Relaxed structures: HgZn2SeTe2

Hydrostatic pressure was applied to HgZn2SeTe2. The atoms and the lattice relaxed at each pressure.

HgZn2SeTe2 (P3m1), at 2 GPa, relaxed in PBEsol (VASP):
{"group": "P3m1", "cell": {"a": 4.237, "c": 10.504}, "sites": [["Hg", "1a", 0, 0, 0.1866], ["Se", "1a", 0, 0, 0.434], ["Te", "1b", "1/3", "2/3", 0.7419], ["Te", "1c", "2/3", "1/3", 0.0701], ["Zn", "1b", "1/3", "2/3", 0.4932], ["Zn", "1c", "2/3", "1/3", 0.8241]]}

HgZn2SeTe2 (P3m1), at 4 GPa, relaxed in PBEsol (VASP):
{"group": "P3m1", "cell": {"a": 4.188, "c": 10.413}, "sites": [["Hg", "1a", 0, 0, 0.1879], ["Se", "1a", 0, 0, 0.435], ["Te", "1b", "1/3", "2/3", 0.7413], ["Te", "1c", "2/3", "1/3", 0.0693], ["Zn", "1b", "1/3", "2/3", 0.4928], ["Zn", "1c", "2/3", "1/3", 0.8238]]}

HgZn2SeTe2 (P3m1), at 6 GPa, relaxed in PBEsol (VASP):
{"group": "P3m1", "cell": {"a": 4.145, "c": 10.332}, "sites": [["Hg", "1a", 0, 0, 0.1891], ["Se", "1a", 0, 0, 0.4359], ["Te", "1b", "1/3", "2/3", 0.7407], ["Te", "1c", "2/3", "1/3", 0.0686], ["Zn", "1b", "1/3", "2/3", 0.4922], ["Zn", "1c", "2/3", "1/3", 0.8235]]}
